Relaxed structures from a DFT study of interstitial Ru in AlN (P63mc)

They can include metastable forms and reference structures, such as a clean host or a free molecule. Learned potentials proposed many of the starting structures, and made any amorphous part.

A periodic cell (Al32N32Ru, charge -2), relaxed in r2SCAN:
65
Lattice="7.7677 2.6908 -4.9791 -1.5535 8.0724 -4.9791 7.7677 2.6908 4.9791" pbc="T T T"
N 7.717 9.839 -8.067
N 4.618 9.912 -8.065
Al 6.164 8.993 -7.507
Al 3.089 9.01 -7.432
N 4.559 6.281 -5.701
N 7.793 6.321 -5.687
N 6.201 9.02 -5.634
N 10.878 11.665 -5.563
N 3.094 8.994 -5.536
N 9.279 8.959 -5.513
Al 6.114 7.209 -5.057
Al -0.019 7.178 -4.974
Al 12.424 12.57 -4.987
Al 4.734 4.558 -4.927
Al 7.713 4.564 -4.917
Al 3.125 7.201 -4.916
Al 9.28 7.165 -4.923
Al 7.737 9.843 -4.942
Al 4.66 9.859 -4.924
Al 10.81 9.898 -4.938
N 5.347 7.61 -3.352
Ru 6.418 5.847 -3.225
N 12.495 7.218 -3.104
N 10.831 9.944 -3.074
N 13.951 9.888 -3.134
N 4.603 10.018 -3.054
N 7.96 4.398 -2.978
N 1.534 4.491 -3.036
N 4.475 4.454 -3.047
N 10.919 4.496 -3.043
N 2.842 7.177 -3.03
N 9.584 7.249 -3.039
N 7.74 9.842 -3.049
Al 12.383 9.001 -2.564
Al 6.192 3.633 -2.45
Al 11.041 6.284 -2.452
Al 3.153 8.957 -2.493
Al 6.122 8.989 -2.51
Al 9.338 9.003 -2.45
Al 9.419 3.519 -2.441
Al 3.027 3.555 -2.427
Al 1.421 6.238 -2.423
Al 4.373 6.323 -2.393
Al 8.259 6.26 -2.263
N 1.528 0.907 -0.561
N 6.212 3.588 -0.563
N 10.929 6.284 -0.564
N 13.994 6.265 -0.599
N 6.204 8.959 -0.606
N 9.316 8.989 -0.565
N 3.083 3.574 -0.544
N 9.373 3.556 -0.541
N 4.572 6.291 -0.511
N 7.903 6.271 -0.427
Al 6.225 7.146 -0.085
Al 3.084 1.792 0.045
Al 7.796 4.446 0.008
Al 4.649 4.48 0.001
Al 10.897 4.5 0.034
Al 9.421 7.225 0.091
N 7.788 4.479 1.894
N 10.84 4.472 1.932
Al 7.743 6.284 2.419
Al 9.297 3.575 2.526
Al 6.236 3.661 2.511

A periodic cell (Al78N78Ru, charge -2), relaxed in r2SCAN:
157
Lattice="10.8748 2.6908 4.9791 6.2141 5.3816 -9.9581 -1.5535 8.0724 9.9581" pbc="T T T"
Al 7.793 6.284 -7.531
N 7.838 6.324 -5.7
N 10.901 6.282 -5.568
Al 6.144 7.2 -5.073
Al 4.741 4.542 -4.966
Al 9.323 7.173 -4.965
Al 12.452 7.18 -4.985
Al 7.721 4.567 -4.938
N 5.382 7.589 -3.371
Ru 6.427 5.817 -3.241
N 4.494 4.455 -3.082
N 9.616 7.238 -3.072
N 12.548 7.196 -3.092
N 15.581 7.169 -3.129
N 7.773 9.845 -3.09
N 10.907 9.902 -3.084
N 7.968 4.389 -2.989
Al 15.526 8.968 -2.566
Al 3.044 3.567 -2.485
Al 6.201 3.62 -2.451
Al 11.061 6.276 -2.472
Al 14.062 6.287 -2.483
Al 6.141 8.983 -2.54
Al 9.364 8.991 -2.49
Al 12.46 8.987 -2.489
Al 4.373 6.33 -2.415
Al 8.282 6.261 -2.284
N 15.457 8.961 -0.738
N 1.565 0.892 -0.601
N 3.088 3.58 -0.589
N 10.938 6.276 -0.571
N 14.025 6.282 -0.597
N 6.226 8.953 -0.628
N 9.341 8.975 -0.585
N 12.431 8.98 -0.595
N 7.783 11.65 -0.612
N 4.676 11.667 -0.596
N 10.885 11.672 -0.593
N 13.988 11.669 -0.59
N 6.216 3.58 -0.547
N 4.587 6.286 -0.525
N 7.916 6.271 -0.437
Al 6.239 7.137 -0.092
Al 3.122 1.793 -0.019
Al 1.551 4.483 0.009
Al 4.647 4.483 -0.004
Al 7.806 4.454 0.006
Al 10.917 4.482 0.02
Al 3.061 7.194 0.033
Al 12.489 7.193 0.011
Al 4.67 9.853 -0.036
Al 7.767 9.853 -0.018
Al 10.889 9.88 0.003
Al 14.017 9.874 0.036
Al 6.232 12.547 -0.02
Al 9.326 12.554 -0.004
Al 9.421 7.211 0.088
N 0.01 1.797 1.856
N 3.139 1.805 1.858
N 1.574 4.487 1.892
N 4.66 4.484 1.899
N 7.765 4.478 1.909
N 10.88 4.483 1.917
N 3.096 7.185 1.924
N 6.212 7.175 1.854
N 12.372 7.164 1.911
N 4.671 9.858 1.864
N 7.744 9.875 1.888
N 10.792 9.881 1.9
N 13.719 9.872 1.916
N 6.236 12.555 1.857
N 9.318 12.562 1.894
N 12.414 12.57 1.895
N 15.475 12.7 1.911
N 9.335 7.198 1.958
Al 3.116 3.579 2.491
Al 6.21 3.583 2.478
Al 9.314 3.599 2.486
Al 1.562 6.268 2.504
Al 4.668 6.283 2.463
Al 7.757 6.285 2.45
Al 10.861 6.267 2.515
Al 12.29 8.948 2.518
Al 3.132 8.978 2.494
Al 6.207 8.961 2.469
Al 9.277 8.993 2.512
Al 4.692 11.658 2.459
Al 7.763 11.672 2.501
Al 10.871 11.668 2.49
Al 13.993 11.656 2.459
Al 9.322 14.351 2.495
Al 12.432 14.351 2.482
N 0.023 3.633 4.31
N 4.684 11.627 4.33
N 3.129 3.593 4.391
N 6.219 3.588 4.375
N 9.324 3.591 4.378
N 1.571 6.275 4.399
N 4.676 6.284 4.373
N 7.765 6.29 4.357
N 10.871 6.278 4.399
N 3.128 8.969 4.393
N 6.222 8.97 4.379
N 9.305 8.986 4.402
N 12.385 8.964 4.416
N 7.763 11.682 4.395
N 10.878 11.663 4.393
N 13.979 11.659 4.377
N 12.443 14.351 4.373
Al 7.765 4.5 4.947
Al 1.56 4.465 4.966
Al 4.674 4.492 4.975
Al 10.882 4.481 4.961
Al 3.124 7.176 4.971
Al 6.224 7.184 4.972
Al 9.311 7.183 4.964
Al 1.585 9.885 4.983
Al 4.677 9.885 4.974
Al 7.756 9.895 4.989
Al 10.854 9.876 5
Al 9.321 12.566 4.988
Al 12.438 12.563 4.97
Al 13.996 15.244 4.956
N 7.765 4.515 6.825
N 0.013 7.184 6.876
N 3.12 7.178 6.871
N 6.229 7.199 6.874
N 9.329 7.169 6.853
N 1.546 9.849 6.881
N 7.812 9.836 6.886
N 4.669 9.889 6.88
N 10.89 9.86 6.896
N 9.408 12.552 6.895
N 12.465 12.561 6.874
Al 1.563 6.265 7.448
Al 10.887 6.28 7.43
Al 4.682 6.3 7.466
Al 7.78 6.284 7.47
Al 9.345 8.94 7.48
Al 0.009 8.962 7.465
Al 3.118 8.979 7.456
Al 6.229 8.995 7.47
Al 7.88 11.606 7.509
Al 10.934 11.651 7.482
N 3.119 8.964 9.354
N 6.228 8.977 9.371
N 9.341 8.955 9.369
N 7.831 11.633 9.409
N 10.912 11.656 9.378
Al 9.346 7.142 9.994
Al 6.228 7.179 9.961
Al 7.797 9.846 9.972
Al 4.667 9.86 9.966
Al 10.887 9.856 9.958
N 4.662 9.861 11.86
N 7.753 9.897 11.864
Al 9.311 9.031 12.454

A periodic cell (Al78N78Ru, charge -1, atomic moments summing to 0.9 μB), relaxed in r2SCAN:
157
Lattice="10.8748 2.6908 4.9791 6.2141 5.3816 -9.9581 -1.5535 8.0724 9.9581" pbc="T T T"
Al 7.763 6.269 -7.48
N 4.665 6.276 -5.567
N 7.748 6.29 -5.578
N 10.853 6.297 -5.56
Al 4.665 4.483 -4.991
Al 7.764 4.496 -4.986
Al 9.293 7.2 -4.966
Al 12.412 7.186 -4.967
Al 6.204 7.13 -4.866
N 6.235 8.926 -4.689
N 4.658 4.469 -3.097
N 7.78 4.481 -3.082
N 9.316 7.185 -3.061
N 12.425 7.191 -3.067
N 15.517 7.184 -3.062
N 10.91 9.873 -3.063
N 14.017 9.895 -3.074
N 6.206 7.043 -2.95
N 7.885 9.933 -2.949
Al 6.223 8.963 -2.697
Al 3.129 3.559 -2.538
Al 6.22 3.595 -2.5
Al 10.87 6.293 -2.481
Al 13.976 6.292 -2.476
Al 12.462 8.991 -2.481
Al 15.564 8.997 -2.488
Al 4.637 6.244 -2.441
Al 7.78 6.259 -2.442
Al 9.363 8.977 -2.441
N 1.604 0.856 -0.665
N 3.153 3.557 -0.66
N 6.201 8.969 -0.657
N 6.213 3.591 -0.598
N 4.616 6.259 -0.551
N 10.873 6.266 -0.574
N 13.975 6.276 -0.578
N 12.43 8.951 -0.577
N 4.642 11.692 -0.551
N 7.763 11.677 -0.57
N 10.837 11.663 -0.589
N 7.779 6.273 -0.549
N 9.341 8.949 -0.547
N 13.856 11.629 -0.513
Al 1.665 4.534 -0.146
Al 6.191 7.194 -0.052
Al 7.743 9.857 -0.064
Al 3.111 1.787 -0.017
Al 4.664 4.473 0.016
Al 7.757 4.482 -0.003
Al 10.872 4.469 0.001
Al 9.326 7.165 0.024
Al 12.422 7.164 0.005
Al 4.659 9.857 -0.046
Al 10.881 9.876 -0.007
Al 13.977 9.851 0.02
Al 6.218 12.545 0.013
Al 9.303 12.565 0.004
Al 12.36 12.562 0.027
Al 3.074 7.166 0.051
N 0.023 1.616 1.682
N 1.66 4.471 1.698
N 3.097 1.79 1.886
N 4.663 4.472 1.912
N 7.744 4.481 1.882
N 10.87 4.472 1.921
N 3.05 7.144 1.936
N 6.184 7.179 1.865
N 9.325 7.166 1.936
N 12.419 7.162 1.922
N 4.646 9.861 1.877
N 7.746 9.867 1.857
N 10.873 9.886 1.881
N 13.982 9.858 1.917
N 6.214 12.546 1.905
N 9.302 12.568 1.901
N 12.385 12.564 1.926
N 15.402 12.6 2.089
Al 7.724 6.275 2.443
Al 9.307 9.001 2.425
Al 3.09 3.587 2.49
Al 6.203 3.586 2.504
Al 9.278 3.576 2.451
Al 1.437 6.189 2.53
Al 4.632 6.278 2.487
Al 10.874 6.261 2.498
Al 3.094 8.952 2.476
Al 6.198 8.967 2.46
Al 12.418 8.985 2.457
Al 4.65 11.653 2.472
Al 7.757 11.652 2.474
Al 10.844 11.675 2.493
Al 9.305 14.358 2.497
Al 12.411 14.351 2.506
Al 13.908 11.641 2.571
N 9.264 3.556 4.329
N 7.741 6.274 4.328
N 9.312 9.03 4.305
N 12.41 9.002 4.332
N 3.114 3.604 4.396
N 6.216 3.595 4.402
N 1.607 6.331 4.446
N 4.679 6.287 4.397
N 3.129 8.99 4.376
N 6.221 8.97 4.372
N 4.665 11.664 4.378
N 7.76 11.674 4.377
N 10.852 11.69 4.379
N 12.406 14.352 4.404
N 10.887 6.24 4.47
N 13.935 11.644 4.451
Al 10.876 4.31 4.801
Al 9.243 7.247 4.819
Al 10.865 9.897 4.943
Al 4.666 4.496 4.991
Al 7.765 4.503 4.982
Al 3.141 7.207 4.988
Al 6.225 7.179 4.994
Al 1.562 9.85 4.952
Al 4.673 9.876 4.968
Al 7.76 9.886 4.96
Al 9.304 12.574 4.981
Al 12.4 12.565 5.007
Al 13.951 15.243 5.003
Al 1.603 4.518 5.1
Al 10.917 6.143 6.564
N 9.281 7.269 6.652
N 1.566 9.847 6.843
N 10.874 9.948 6.814
N -0.009 7.146 6.878
N 3.143 7.207 6.89
N 6.261 7.173 6.897
N 4.677 9.876 6.87
N 7.763 9.891 6.861
N 9.313 12.579 6.884
N 12.419 12.58 6.9
Al 0.028 8.937 7.413
Al 9.345 9.031 7.41
Al 1.585 6.314 7.496
Al 4.689 6.291 7.473
Al 7.886 6.31 7.535
Al 3.13 8.982 7.466
Al 6.227 8.968 7.466
Al 7.768 11.667 7.47
Al 10.871 11.684 7.469
Ru 10.512 7.157 8.476
N 3.112 8.976 9.366
N 6.189 8.971 9.371
N 9.27 8.979 9.386
N 10.866 11.647 9.374
N 7.758 11.662 9.374
Al 10.869 9.825 9.956
Al 4.652 9.875 9.963
Al 7.741 9.863 9.957
Al 9.123 7.123 10.204
N 4.648 9.869 11.865
N 7.739 9.87 11.853
Al 9.292 9 12.496

A periodic cell (Al78N78Ru, charge -1, atomic moments summing to 0.9 μB), relaxed in r2SCAN:
157
Lattice="10.8748 2.6908 4.9791 6.2141 5.3816 -9.9581 -1.5535 8.0724 9.9581" pbc="T T T"
Al 7.762 6.287 -7.524
N 7.747 6.269 -5.603
N 10.844 6.289 -5.626
N 4.638 6.246 -5.545
Al 7.737 4.481 -4.995
Al 6.199 7.162 -4.999
Al 9.29 7.185 -5.029
Al 12.387 7.184 -5.04
Al 4.588 4.411 -4.944
N 12.372 7.199 -3.16
N 7.763 4.488 -3.088
N 6.221 7.199 -3.102
N 9.284 7.196 -3.131
N 15.552 7.192 -3.125
N 7.768 9.895 -3.098
N 10.857 9.874 -3.089
N 13.96 9.863 -3.064
N 4.702 4.533 -3.04
Al 13.953 6.38 -2.637
Al 6.217 3.587 -2.478
Al 4.686 6.31 -2.495
Al 7.756 6.287 -2.507
Al 10.829 6.302 -2.541
Al 6.226 8.984 -2.518
Al 9.304 8.977 -2.508
Al 12.399 8.972 -2.493
Al 15.515 8.963 -2.462
Al 3.187 3.69 -2.298
N 13.947 6.348 -0.802
N 10.783 6.33 -0.674
N 6.23 3.586 -0.574
N 4.688 6.299 -0.602
N 7.749 6.287 -0.603
N 6.232 8.975 -0.622
N 9.307 8.988 -0.604
N 12.408 8.962 -0.591
N 10.88 11.649 -0.589
N 4.648 11.651 -0.612
N 7.764 11.675 -0.584
N 13.974 11.655 -0.576
N 1.423 0.837 -0.457
N 3.114 3.727 -0.432
Al 3.096 1.792 -0.221
Al 3.107 7.129 -0.051
Al 4.691 9.873 -0.057
Al 4.701 4.521 0.049
Al 7.786 4.495 -0.002
Al 10.94 4.553 0.018
Al 12.367 7.145 -0.028
Al 6.218 7.193 -0.005
Al 9.289 7.195 -0.015
Al 13.968 9.85 0.006
Al 7.767 9.881 -0.01
Al 10.868 9.863 -0.002
Al 6.19 12.531 0.041
Al 9.335 12.539 0.037
Ru 13.22 5.074 0.933
N 3.087 1.797 1.825
N 3.117 7.093 1.824
N 4.729 9.887 1.82
N -0.045 1.808 1.937
N 1.514 4.497 1.931
N 4.679 4.489 1.929
N 7.745 4.497 1.896
N 6.212 7.187 1.9
N 9.315 7.179 1.891
N 12.419 7.212 1.945
N 7.777 9.865 1.888
N 10.867 9.879 1.901
N 13.98 9.876 1.913
N 6.202 12.533 1.928
N 9.315 12.536 1.931
N 12.421 12.556 1.914
N 15.522 12.554 1.908
N 10.797 4.478 1.96
Al 3.273 8.866 2.284
Al 3.093 3.576 2.428
Al 9.288 14.366 2.418
Al 6.214 3.595 2.499
Al 9.275 3.59 2.504
Al 1.544 6.282 2.486
Al 4.674 6.263 2.503
Al 7.767 6.282 2.491
Al 10.872 6.275 2.512
Al 6.24 8.976 2.494
Al 9.321 8.967 2.48
Al 12.418 8.983 2.487
Al 4.646 11.655 2.492
Al 7.755 11.65 2.495
Al 10.87 11.662 2.502
Al 13.974 11.661 2.495
Al 12.427 14.343 2.507
N 3.316 8.842 4.14
Al 1.746 9.755 4.085
N -0.015 3.591 4.405
N 3.09 3.595 4.352
N 6.203 3.597 4.386
N 9.269 3.594 4.398
N 1.56 6.303 4.382
N 4.672 6.262 4.396
N 7.759 6.28 4.394
N 10.86 6.285 4.417
N 6.234 8.972 4.393
N 9.307 8.968 4.377
N 12.402 8.987 4.376
N 4.623 11.638 4.39
N 13.982 11.65 4.417
N 7.744 11.651 4.383
N 10.872 11.67 4.416
N 12.422 14.335 4.422
Al 9.283 12.58 4.924
Al 1.549 4.499 4.957
Al 4.642 4.475 4.965
Al 7.74 4.488 4.995
Al 10.815 4.489 5.022
Al 3.123 7.178 4.968
Al 6.211 7.179 4.984
Al 9.306 7.18 4.989
Al 12.396 7.207 5.022
Al 4.656 9.849 4.977
Al 7.767 9.87 4.99
Al 10.856 9.855 4.954
Al 12.433 12.545 4.996
Al 13.992 15.263 4.953
N 10.858 9.836 6.835
N 9.284 12.586 6.809
N -0.018 7.16 6.887
N 3.11 7.198 6.867
N 6.21 7.18 6.887
N 9.297 7.178 6.89
N 4.659 9.859 6.878
N 7.771 9.876 6.889
N 12.467 12.526 6.965
Al 10.774 11.62 7.347
Al 1.551 6.306 7.468
Al 4.651 6.284 7.468
Al 7.754 6.275 7.484
Al 10.851 6.285 7.49
Al 6.216 8.975 7.48
Al 9.313 8.965 7.486
Al 7.763 11.677 7.473
Al -0.068 8.91 7.606
Al 3.129 8.964 7.56
N 1.563 9.85 7.741
N 10.845 11.621 9.195
N 6.247 8.976 9.38
N 9.335 8.977 9.383
N 7.796 11.687 9.373
N 3.216 8.918 9.484
Al 6.209 7.179 9.963
Al 9.312 7.181 9.965
Al 4.7 9.869 10.001
Al 7.789 9.892 9.965
Al 10.895 9.915 9.967
N 4.679 9.873 11.897
N 7.753 9.865 11.872
Al 9.313 8.968 12.437

A periodic cell (Al32N32Ru, charge +2), relaxed in r2SCAN:
65
Lattice="7.7677 2.6908 -4.9791 -1.5535 8.0724 -4.9791 7.7677 2.6908 4.9791" pbc="T T T"
N 4.686 9.861 -8.046
N 7.809 9.868 -8.02
Al 3.15 8.946 -7.437
Al 6.23 8.946 -7.447
Ru 9.343 10.754 -6.713
N 7.782 6.288 -5.577
N 9.356 8.931 -5.575
N 6.243 8.954 -5.568
N 10.928 11.655 -5.575
N 4.679 6.272 -5.542
N 3.144 8.962 -5.527
Al 4.674 4.483 -4.967
Al 7.748 4.5 -5.028
Al 9.339 7.137 -4.96
Al 0.034 7.172 -4.978
Al 3.131 7.165 -4.977
Al 6.226 7.17 -4.967
Al 4.717 9.883 -5.024
Al 12.474 12.566 -4.96
Al 7.745 9.82 -4.905
Al 10.963 9.818 -4.902
N 1.577 4.317 -3.135
N 4.637 4.484 -3.068
N 7.647 4.558 -3.144
N 6.205 7.202 -3.068
N 9.341 7.161 -3.067
N 12.455 7.16 -3.07
N 4.821 9.934 -3.135
N 14.011 9.856 -3.07
N 10.896 4.453 -3.04
N 3.11 7.176 -3.036
N 10.914 9.847 -3.037
N 7.827 9.855 -3.042
Al 9.11 3.714 -2.604
Al 1.583 6.006 -2.607
Al 3.361 9.086 -2.604
Al 3.144 3.531 -2.458
Al 6.174 3.589 -2.492
Al 4.693 6.263 -2.453
Al 7.749 6.319 -2.493
Al 10.906 6.282 -2.468
Al 9.366 8.95 -2.458
Al 12.469 8.95 -2.462
Al 6.285 8.971 -2.458
N 1.564 0.895 -0.553
N 3.128 3.564 -0.559
N 6.236 3.592 -0.607
N 9.322 3.591 -0.592
N 4.701 6.259 -0.568
N 7.778 6.263 -0.607
N 10.906 6.267 -0.59
N 13.984 6.267 -0.598
N 6.248 8.969 -0.56
N 9.348 8.946 -0.547
Al 3.131 1.771 0.001
Al 4.687 4.468 0.015
Al 7.765 4.49 0.007
Al 9.338 7.123 -0.045
Al 6.245 7.167 0.015
Al 10.905 4.533 0.073
N 10.917 4.444 1.937
N 7.805 4.466 1.9
Al 6.256 3.615 2.492
Al 9.349 3.575 2.514
Al 7.768 6.235 2.493

A periodic cell (Al32N32Ru, charge +3, net moment 1 μB), relaxed in HSE06:
65
Lattice="7.7677 2.6908 -4.9791 -1.5535 8.0724 -4.9791 7.7677 2.6908 4.9791" pbc="T T T"
N 4.64 9.83 -8.035
N 7.747 9.861 -8.033
Al 3.102 8.948 -7.408
Al 6.185 8.912 -7.424
Ru 9.297 10.555 -6.667
N 7.756 6.282 -5.553
N 10.832 11.566 -5.567
N 4.662 6.231 -5.522
N 6.194 8.93 -5.538
N 3.095 8.97 -5.51
N 9.309 9.021 -5.38
Al 7.697 4.491 -5.006
Al 3.169 7.192 -5.025
Al 4.67 9.865 -4.995
Al 4.638 4.444 -4.942
Al 6.197 7.144 -4.943
Al 9.298 7.156 -4.937
Al 12.407 12.525 -4.943
Al 7.659 9.783 -4.804
Al 10.958 9.779 -4.798
Al 1.534 6.096 -3.298
N 1.539 4.324 -3.148
N 7.622 4.516 -3.119
N 12.415 7.122 -3.053
N 13.975 9.828 -3.051
N 4.754 9.899 -3.102
N 10.848 4.358 -3.001
N 4.592 4.459 -3.048
N 9.3 7.137 -3.014
N 3.077 7.174 -3.049
N 6.153 7.17 -3.047
N 7.769 9.828 -2.937
N 10.878 9.822 -2.931
Al 9.09 3.668 -2.59
Al 3.285 9.049 -2.587
Al 6.132 3.561 -2.481
Al 10.875 6.231 -2.467
Al 7.694 6.277 -2.489
Al 3.083 3.542 -2.431
Al 4.64 6.229 -2.427
Al 6.208 8.929 -2.426
Al 9.322 8.917 -2.402
Al 12.453 8.906 -2.433
N 9.331 3.506 -0.585
N 6.197 3.558 -0.593
N 7.726 6.198 -0.609
N 10.889 6.204 -0.592
N 13.943 6.227 -0.577
N 1.512 0.901 -0.541
N 3.074 3.558 -0.527
N 4.654 6.231 -0.538
N 6.172 8.922 -0.539
N 9.302 8.907 -0.369
Al 9.301 6.975 -0.079
Al 3.077 1.761 0.022
Al 4.65 4.437 0.032
Al 7.722 4.435 0.022
Al 6.207 7.12 0.038
Al 7.669 9.889 -0.046
Al 10.87 4.488 0.101
N 7.768 4.453 1.912
N 10.871 4.437 1.96
Al 6.22 3.587 2.511
Al 9.304 3.577 2.54
Al 7.749 6.241 2.512

A periodic cell (Al32N32Ru, charge +2), relaxed in HSE06:
65
Lattice="7.7677 2.6908 -4.9791 -1.5535 8.0724 -4.9791 7.7677 2.6908 4.9791" pbc="T T T"
N 4.697 9.842 -8.06
N 7.809 9.818 -8.021
Al 3.146 8.992 -7.467
Al 6.24 8.951 -7.443
N 3.105 8.947 -5.577
N 10.898 11.661 -5.587
N 7.79 6.249 -5.522
N 4.688 6.273 -5.534
N 6.22 8.963 -5.529
N 9.355 8.959 -5.522
Al 7.782 4.425 -5.026
Al 4.69 4.469 -4.964
Al 3.137 7.171 -4.963
Al 6.243 7.168 -4.971
Al 9.34 7.161 -4.97
Al 7.787 9.84 -4.971
Al 4.635 9.877 -5.032
Al 10.931 9.879 -5.026
Al 12.436 12.55 -4.976
Al 0.028 7.22 -4.906
N 7.789 4.311 -3.135
N 4.687 4.471 -3.069
N 10.844 4.48 -3.067
N 3.129 7.166 -3.068
N 12.413 7.2 -3.067
N 4.537 9.934 -3.145
N 11.033 9.929 -3.136
N 1.589 4.461 -3.037
N 6.262 7.178 -3.03
N 9.312 7.177 -3.026
N 7.787 9.819 -3.03
N 14.041 9.85 -3.042
Al 7.793 5.998 -2.609
Al 5.999 9.089 -2.609
Al 9.574 9.082 -2.611
Al 6.211 3.538 -2.488
Al 9.354 3.523 -2.455
Al 0.043 3.562 -2.455
Al 3.144 3.563 -2.46
Al 1.594 6.249 -2.455
Al 4.676 6.253 -2.47
Al 10.899 6.261 -2.454
Al 3.061 8.967 -2.494
Al 12.498 8.968 -2.455
Ru 7.787 8.058 -1.753
N 1.583 0.879 -0.59
N 3.121 3.576 -0.559
N 6.23 3.595 -0.598
N 9.337 3.561 -0.556
N 4.688 6.256 -0.591
N 7.799 6.255 -0.605
N 10.913 6.253 -0.568
N 13.99 6.253 -0.607
N 9.354 8.949 -0.605
N 6.229 8.957 -0.603
Al 3.118 1.786 0.012
Al 4.67 4.474 0.012
Al 7.783 4.456 0.017
Al 10.9 4.462 0.015
Al 6.186 7.124 0.074
Al 9.409 7.121 0.078
N 7.784 4.465 1.912
N 10.897 4.464 1.91
Al 6.19 3.623 2.485
Al 9.348 3.581 2.509

A periodic cell (Al32N32Ru, charge +1, net moment 1 μB), relaxed in HSE06:
65
Lattice="7.7677 2.6908 -4.9791 -1.5535 8.0724 -4.9791 7.7677 2.6908 4.9791" pbc="T T T"
N 7.705 9.869 -8.083
N 4.642 9.844 -8.032
Al 6.199 8.941 -7.432
Al 3.105 8.965 -7.416
Ru 9.294 10.404 -6.605
N 7.754 6.256 -5.552
N 4.682 6.226 -5.523
N 6.188 8.93 -5.533
N 3.095 8.975 -5.533
N 10.855 11.58 -5.549
Al 3.152 7.18 -5.06
Al 7.709 4.471 -4.985
Al 4.655 9.856 -4.977
Al 4.648 4.443 -4.939
Al 6.209 7.144 -4.939
Al 9.303 7.084 -4.887
N 9.303 8.899 -4.904
Al 12.394 12.514 -4.943
Al 7.667 9.796 -4.801
Al 10.941 9.789 -4.8
Al 1.532 6.128 -3.309
N 1.538 4.333 -3.167
N 7.666 4.489 -3.097
N 10.857 4.494 -3.106
N 3.125 7.171 -3.102
N 12.42 7.155 -3.058
N 4.69 9.882 -3.085
N 4.62 4.459 -3.048
N 6.174 7.163 -3.045
N 13.985 9.845 -3.043
N 9.293 7.059 -2.946
N 7.687 9.869 -2.912
N 10.935 9.861 -2.912
Al 9.308 8.925 -2.788
Al 9.204 3.668 -2.581
Al 3.172 9.036 -2.577
Al 3.083 3.554 -2.469
Al 6.163 3.559 -2.47
Al 7.695 6.245 -2.456
Al 10.89 6.245 -2.459
Al 4.63 6.246 -2.445
Al 6.166 8.93 -2.421
Al 12.468 8.926 -2.424
N 1.519 0.912 -0.556
N 9.298 3.526 -0.571
N 3.084 3.572 -0.579
N 6.19 3.557 -0.579
N 7.71 6.199 -0.583
N 10.904 6.201 -0.581
N 13.951 6.226 -0.574
N 4.654 6.238 -0.546
N 6.161 8.919 -0.543
N 9.302 8.912 -0.344
Al 9.304 7.016 -0.122
Al 7.686 9.88 -0.08
Al 3.087 1.789 -0.006
Al 4.641 4.449 0.022
Al 7.73 4.429 0.028
Al 6.201 7.13 0.045
Al 10.864 4.45 0.06
N 10.864 4.438 1.939
N 7.746 4.463 1.921
Al 6.206 3.579 2.511
Al 9.29 3.594 2.538
Al 7.76 6.251 2.509

A periodic cell (Al32N32Ru, net moment 2 μB), relaxed in HSE06:
65
Lattice="7.7677 2.6908 -4.9791 -1.5535 8.0724 -4.9791 7.7677 2.6908 4.9791" pbc="T T T"
N 4.701 9.909 -8.052
N 7.741 9.877 -8.017
Al 6.197 8.975 -7.428
Al 3.088 7.307 -5.837
N 4.73 6.253 -5.682
N 3.084 9.119 -5.699
N 7.742 6.267 -5.522
N 6.171 8.96 -5.535
N 9.213 8.941 -5.386
N 10.859 11.771 -5.405
Al 10.854 9.886 -5.289
Al -0.001 7.18 -4.95
Al 4.627 9.859 -4.96
Al 7.767 4.486 -4.947
Al 9.286 7.143 -4.935
Al 6.179 7.167 -4.946
Al 7.684 9.888 -4.924
Al 12.459 12.583 -4.941
Ru 3.104 5.942 -4.051
N 7.771 4.488 -3.055
N 10.87 4.48 -3.071
N 9.303 7.139 -3.062
N 12.419 7.127 -3.065
N 4.626 9.858 -3.058
N 7.688 9.906 -3.056
N 14.006 9.893 -3.055
N 1.491 4.496 -3.016
N 4.7 4.471 -3.017
N 6.214 7.184 -3.034
N 10.851 9.905 -2.866
Al 9.222 8.942 -2.606
Al 12.479 8.932 -2.606
Al 10.852 11.806 -2.644
Al 3.082 3.625 -2.452
Al 9.318 3.594 -2.47
Al 7.758 6.267 -2.469
Al 10.859 6.269 -2.483
Al 6.177 8.973 -2.452
Al -0.026 3.585 -2.433
Al 6.243 3.595 -2.439
Al 3.085 9.04 -2.373
Al 1.446 6.303 -2.303
Al 4.735 6.296 -2.303
N 3.088 7.236 -2.305
N 9.215 8.955 -0.701
N 1.548 0.903 -0.556
N 3.084 3.61 -0.561
N 9.299 3.589 -0.573
N 7.742 6.254 -0.578
N 10.856 6.27 -0.603
N 14.015 6.268 -0.588
N 6.203 8.968 -0.561
N 6.224 3.577 -0.549
N 4.724 6.241 -0.409
Al 3.098 1.806 0.008
Al 4.662 4.441 0.037
Al 7.751 4.482 0.034
Al 10.816 4.518 0.033
Al 9.261 7.147 -0.023
Al 12.472 7.127 -0.027
Al 6.246 7.194 0.056
N 7.743 4.497 1.928
N 10.794 4.546 1.905
Al 6.214 3.576 2.501
Al 9.291 3.609 2.53
